Relaxed structures: LiLaTi2O6

Hydrostatic pressure was applied to LiLaTi2O6. The atoms and the lattice relaxed at each pressure.

LiLaTi2O6 (I-42m), unstable to distortion according to a learned potential, relaxed in PBE (Quantum ESPRESSO):
{"group": "I-42m", "cell": {"a": 5.428, "c": 7.815}, "sites": [["La", "2a", 0, 0, 0], ["Li", "2b", 0, 0, 0.5], ["O", "4c", 0, 0.5, 0], ["O", "8i", 0.1934, 0.1934, 0.7445], ["Ti", "4d", 0, 0.5, 0.25]]}

LiLaTi2O6 (I-42m), at 1.5 GPa, relaxed in PBE (Quantum ESPRESSO):
{"group": "I-42m", "cell": {"a": 5.409, "c": 7.797}, "sites": [["La", "2a", 0, 0, 0], ["Li", "2b", 0, 0, 0.5], ["O", "4c", 0, 0.5, 0], ["O", "8i", 0.1924, 0.1924, 0.7435], ["Ti", "4d", 0, 0.5, 0.25]]}

LiLaTi2O6 (I-42m), at 3 GPa, relaxed in PBE (Quantum ESPRESSO):
{"group": "I-42m", "cell": {"a": 5.391, "c": 7.78}, "sites": [["La", "2a", 0, 0, 0], ["Li", "2b", 0, 0, 0.5], ["O", "4c", 0, 0.5, 0], ["O", "8i", 0.1915, 0.1915, 0.7425], ["Ti", "4d", 0, 0.5, 0.25]]}

LiLaTi2O6 (I-42m), at 4.5 GPa, relaxed in PBE (Quantum ESPRESSO):
{"group": "I-42m", "cell": {"a": 5.373, "c": 7.764}, "sites": [["La", "2a", 0, 0, 0], ["Li", "2b", 0, 0, 0.5], ["O", "4c", 0, 0.5, 0], ["O", "8i", 0.1906, 0.1906, 0.7414], ["Ti", "4d", 0, 0.5, 0.25]]}
